Relaxed structures: Ba2LaTaO6

Films of Ba2LaTaO6 with (010) faces were cut to different thicknesses. Each has the bulk's composition, and bare surfaces. Indices refer to the conventional cell of the ordered crystal (C2/m). The in-plane lattice was held at the bulk's, and all atoms relaxed.

Ba2LaTaO6 (C2/m), relaxed in PBEsol (Quantum ESPRESSO):
{"group": "C2/m", "cell": {"a": 10.449, "b": 6.045, "c": 6.131, "beta": 125.09}, "sites": [["Ba", "4i", 0.2476, 0, 0.7399], ["La", "2a", 0, 0, 0], ["O", "4i", 0.2267, 0.5, 0.8004], ["O", "8j", 0.0411, 0.2679, 0.3159], ["Ta", "2d", 0, 0.5, 0.5]]}

The (010) surface of Ba2LaTaO6 (C2/m), 9.1 Å film, relaxed in PBEsol (Quantum ESPRESSO):
30
Lattice="8.5511 -0.0047 0 -0.0865 6.1307 0 0 0 21.8791" pbc="T T F"
O 8.365 1.525 6.696
O 0.099 4.601 6.696
Ta -0.043 3.065 7.743
Ba 1.754 0.056 7.904
Ba 6.71 6.07 7.904
O 1.971 2.771 7.997
O 6.493 3.355 7.997
La 4.232 3.063 8.099
O 8.322 1.667 9.36
O 0.142 4.459 9.36
O 4.582 1.374 9.494
O 3.883 4.752 9.494
La 0 0 10.94
Ta 4.276 -0.002 10.94
O 2.358 0.418 10.94
Ba 6.597 3.03 10.94
Ba 1.868 3.096 10.94
O 6.107 5.708 10.94
O 4.582 1.374 12.385
O 3.883 4.752 12.385
O 8.322 1.667 12.519
O 0.142 4.459 12.519
La 4.232 3.063 13.78
O 1.971 2.771 13.882
O 6.493 3.355 13.882
Ba 1.754 0.056 13.975
Ba 6.71 6.07 13.975
Ta -0.043 3.065 14.136
O 8.365 1.525 15.183
O 0.099 4.601 15.183

The (010) surface of Ba2LaTaO6 (C2/m), 12.1 Å film, relaxed in PBEsol (Quantum ESPRESSO):
40
Lattice="8.5511 -0.0047 0 -0.0865 6.1307 0 0 0 24.9104" pbc="T T F"
O 8.363 1.54 6.822
O 0.102 4.586 6.822
Ta -0.043 3.065 7.867
La 4.232 3.063 7.875
Ba 1.777 0.064 8.048
Ba 6.688 6.062 8.048
O 1.964 2.788 8.121
O 6.501 3.338 8.121
O 4.525 1.358 9.239
O 3.939 4.768 9.239
O 8.34 1.663 9.542
O 0.125 4.463 9.542
Ta 4.276 -0.002 10.792
O 2.329 0.393 10.755
Ba 6.467 3.03 10.802
Ba 1.997 3.096 10.802
O 6.135 5.733 10.755
La 0 0 11.141
O 4.589 1.407 12.09
O 3.875 4.719 12.09
O 8.194 1.651 12.82
O 0.271 4.475 12.82
La 4.232 3.063 13.77
Ba 6.316 0.028 14.108
Ta -0.043 3.065 14.118
Ba 2.149 6.098 14.108
O 1.903 2.67 14.156
O 6.561 3.456 14.156
O 4.443 1.396 15.368
O 4.021 4.73 15.368
O 8.258 1.701 15.671
O 0.206 4.425 15.671
O 2.268 0.275 16.789
O 6.196 5.851 16.789
Ba 2.455 2.999 16.862
Ba 6.009 3.127 16.862
La 0 0 17.036
Ta 4.276 -0.002 17.043
O 4.421 1.518 18.089
O 4.044 4.608 18.089
